Tetragonal Tm2Os2FeSi10 from first principles

The starting structure is that of Er2Os3Ga10 (P4/mbm), with Er replaced by Tm, the Os on one of its sites replaced by Fe, and Ga replaced by Si.

Method
VASP relaxed the atoms and the lattice in PBE, with PBE PAW potentials (Si, Fe_pv, Tm_3, Os), a 520 eV cutoff, Gaussian smearing of 0.1 eV and 3×3×4 k-points along the computed cell's own vectors. The spins are collinear and spin–orbit coupling is left out, so no moment has an orbital part. An atom's moment is the part within a sphere round it, so the atoms' moments needn't add up to the cell's. In a test, such moments on V to Ni lay typically 0.2 to 0.4 μB from measured ordered moments. In a test, a search of spin orders like the one below ended with antiparallel spins for three in four known antiferromagnets, and with parallel ones for seven in eight ferromagnets.

Computing times, on virtual CPUs of a shared Intel Xeon server
Method | k-points | Work | Runs | Total CPU time
PBE (VASP) | 3×3×4 | 1 cell of 30 atoms, relaxed | 6 | 4 h
A total includes any relaxation, mostly from another method's geometry, and further runs for band edges, spin states, other properties or references, whose cells and meshes can differ.

A machine-learned potential finds that the relaxed structure, once disturbed, distorts and gains about 54 meV per atom or more. The 4f electrons of Tm are frozen in the core, as in Tm³⁺, so no computed moment includes theirs. By Hund's rules the free ion has 7 μB, from spin and orbit together, and a crystal's field can lower that. The PBE formation energy is against the pure elements, each relaxed by the same method, and has no fitted corrections. In a test on known compounds, such values lay typically 0.05 eV per atom from measured enthalpies, and over 0.18 in one case of ten. It doesn't show whether the crystal is stable against other compounds.

Structure
The crystal is tetragonal (P4/mbm). Its 30-atom cell in extended XYZ format, in Å:
30
Lattice="8.3394 0 0 0 8.3394 0 0 0 6.7121" pbc="T T T"
Si 7.785 1.693 1.963
Si 5.863 3.615 1.963
Si 4.17 0 1.974
Si 4.724 5.863 4.749
Si 2.477 4.724 4.749
Si 6.646 7.785 1.963
Si 7.785 1.693 4.749
Si 2.477 4.724 1.963
Si 0.554 6.646 1.963
Si 5.863 3.615 4.749
Si 3.615 2.477 4.749
Si 0.554 6.646 4.749
Si 1.693 0.554 4.749
Si 6.646 7.785 4.749
Si 1.693 0.554 1.963
Si 0 4.17 4.738
Si 0 4.17 1.974
Si 4.724 5.863 1.963
Si 3.615 2.477 1.963
Si 4.17 0 4.738
Fe 0 0 0
Fe 4.17 4.17 0
Tm 5.577 1.408 0
Tm 2.762 6.932 0
Tm 6.932 5.577 0
Tm 1.408 2.762 0
Os 5.646 1.476 3.356
Os 6.863 5.646 3.356
Os 1.476 2.693 3.356
Os 2.693 6.863 3.356

Spin moments in μB, without the 4f electrons of Tm, in the same order of atoms:
PBE: 0.01 −0.01 0.00 −0.01 −0.01 0.01 0.01 −0.01 0.01 −0.01 −0.01 0.01 0.01 0.01 0.01 0.00 0.00 −0.01 −0.01 0.00 2.21 −2.21 0.00 0.00 0.00 0.00 0.00 0.00 0.00 0.00

Results
Property | Method and value
Net spin moment of the 30-atom cell, without the 4f electrons of Tm | PBE gives 0.00 μB
Formation energy | PBE gives −0.199 eV/atom
Volume | PBE gives 15.56 Å³ per atom

In PBE the state given has antiparallel spins that cancel, and no gap or one of under 0.1 eV. Its spins started with sizes of 3 μB on Fe. The crystal was first relaxed from a start with parallel spins, and one other pattern of signs was then tried at that geometry. That lay 26 meV per atom of Fe below the first state, so it was relaxed in its turn and is the one given. The first had parallel spins, with a net moment of 5.13 μB for this cell. An order that wasn't tried may lie lower. The relaxation kept the symmetry of the atoms and their starting spins. Any distortions of under 0.02 Å were then averaged out.